Co2AgAl (P3m1)

Co2AgAl was modelled from Co2AgCu (P3m1; itself made from Ag by substitution) by replacing Cu by Al.

We optimised the atoms and lattice with plane-wave PBEsol in VASP, keeping the symmetry. We then ran r2SCAN (VASP) on the result. For comparison we relaxed it with the machine-learned potential PET-OMat-S.

Computing times, on virtual CPUs of a shared server
Method | k-points | One run
PBEsol (VASP) | 16×16×4 | 2.2 min on 1 CPU
r2SCAN (VASP) | 16×16×4 | 9.8 min on 2 CPUs
PET-OMat-S | n/a | under 1 s on 1 CPU
One run is the wall time to compute the 4-atom cell from scratch, at fixed geometry with those k-points, plus any analysis of its bands, orbitals and charges, which differs between methods.

The plasma energy is the unscreened one, from the bands' slopes on the Fermi surface, which was sampled on a fine grid of its own, and not on the k-mesh. It is not the plasmon's energy, which is shifted by transitions between bands. Among metals that have been measured, Drude fits to optical data mostly come within 10% of such values for simple and noble metals. They are up to about 40% lower for transition metals and their compounds, and lower still for strongly correlated ones. The mean over directions is a root mean square. Bulk Co2AgAl was computed with parallel spins. At its relaxed geometry under PBEsol, the lower of two antiparallel starts ends within 15 meV per magnetic atom, so the true order is left open.

The crystal is trigonal (P3m1). Its primitive cell in POSCAR format:
Co2AgAl
1.0
2.6975 0 0
-1.3487 2.3361 0
0 0 8.2876
Co Al Ag
2 1 1
Direct
0 0 0.9936
0.6667 0.3333 0.7753
0.3333 0.6667 0.2266
0 0 0.5045

Property | PBEsol | PET-OMat-S | r2SCAN
Formation energy (eV/atom) | 0.094 | 0.093 | n/a
Spin moment per atom (μB) | 0.77 | n/a | 0.90
Volume per atom (Å³) | 13.06 | 13.63 | n/a
Drude plasma energy (mean over directions), in eV | 5.17 | n/a | n/a

It has no band gap in PBEsol, and the states at the Fermi level are mainly Co d.

At 0 K, PET-OMat-S finds no imaginary vibration in a supercell of 64 atoms. In PBEsol it is unstable against its elements.